Crystal record: Cd2Be5S7 (R3m)

This crystal was built from Cd2Zn5S7 (R3m; itself made from ZnS by substitution) by replacing Zn by Be.

Structure relaxed by r2SCAN in the program VASP. Also run on that structure: the hybrid HSE06 (VASP). Relaxed separately: PBEsol (VASP) and the machine-learned potential PET-OMat-S.

Computing times, on virtual CPUs of a shared Intel Xeon server
Method | k-points | One run
r2SCAN (VASP) | 9×9×9 | 3.9 min on 16 CPUs
PBEsol (VASP) | 9×9×9 | 2.8 min on 4 CPUs
HSE06 (VASP) | 4×4×4 | 7 min on 16 CPUs
PET-OMat-S | n/a | under 1 s on 1 CPU
One run is the wall time to compute the 14-atom cell from scratch, at fixed geometry with those k-points, plus any analysis of its bands, orbitals and charges, which differs between methods. Semilocal runs correct the energies, forces and stresses of HSE06 (VASP) for a coarse k-mesh, and a single run's time leaves them out.

The formation energy's elemental references include the S8 molecule. The HSE06 k-mesh is coarse, which can put its gap about 0.1 eV off.

Trigonal, R3m (No. 160, hexagonal axes), with a = 3.606 Å, c = 64.303 Å
S 3a (0, 0, 0.0374), 3a (0, 0, 0.7466), 3a (0, 0, 0.4725), 3a (0, 0, 0.8490), 3a (0, 0, 0.5590), 3a (0, 0, 0.9354), 3a (0, 0, 0.3115)
Be 3a (0, 0, 0.7144), 3a (0, 0, 0.8164), 3a (0, 0, 0.5265), 3a (0, 0, 0.9030), 3a (0, 0, 0.2793)
Cd 3a (0, 0, 0.9986), 3a (0, 0, 0.4337)

Be has 4 S at 2.07 to 2.20 Å; Cd has 4 S at 2.46 to 2.50 Å.

Property | r2SCAN | HSE06 | PBEsol | PET-OMat-S
Band gap (eV) | 2.00 | 2.61 | 1.52 | n/a
Formation energy (eV/atom) | −0.977 | n/a | −0.845 | −0.827
Volume per atom (Å³) | 17.24 | n/a | 16.85 | 17.39
Bulk modulus (GPa) | n/a | n/a | n/a | 74
Harmonic-mean electron mass (m_e) | 0.553 | n/a | 0.460 | n/a
Harmonic-mean hole mass (m_e) | 0.78 | n/a | 0.74 | n/a

In r2SCAN the gap is direct; the valence edge is mainly S p; the conduction edge is mainly S s, S p and Cd s.

At 0 K, PET-OMat-S finds no imaginary vibration in a supercell of 56 atoms.